Relaxed structures: GaN

Hydrostatic pressure was applied to GaN. The atoms and the lattice relaxed at each pressure.

GaN (P63mc), at 2.5 GPa, relaxed in PBE (VASP):
{"group": "P6_3mc", "cell": {"a": 3.204, "c": 5.219}, "sites": [["Ga", "2b", "1/3", "2/3", 0.9992], ["N", "2b", "1/3", "2/3", 0.3758]]}

GaN (P63mc), at 5 GPa, relaxed in PBE (VASP):
{"group": "P6_3mc", "cell": {"a": 3.19, "c": 5.196}, "sites": [["Ga", "2b", "1/3", "2/3", 0.9992], ["N", "2b", "1/3", "2/3", 0.3758]]}

GaN (P63mc), at 7.5 GPa, relaxed in PBE (VASP):
{"group": "P6_3mc", "cell": {"a": 3.176, "c": 5.174}, "sites": [["Ga", "2b", "1/3", "2/3", 0.9992], ["N", "2b", "1/3", "2/3", 0.3758]]}

GaN (P63mc), at 10 GPa, relaxed in PBE (VASP):
{"group": "P6_3mc", "cell": {"a": 3.163, "c": 5.154}, "sites": [["Ga", "2b", "1/3", "2/3", 0.9992], ["N", "2b", "1/3", "2/3", 0.3758]]}
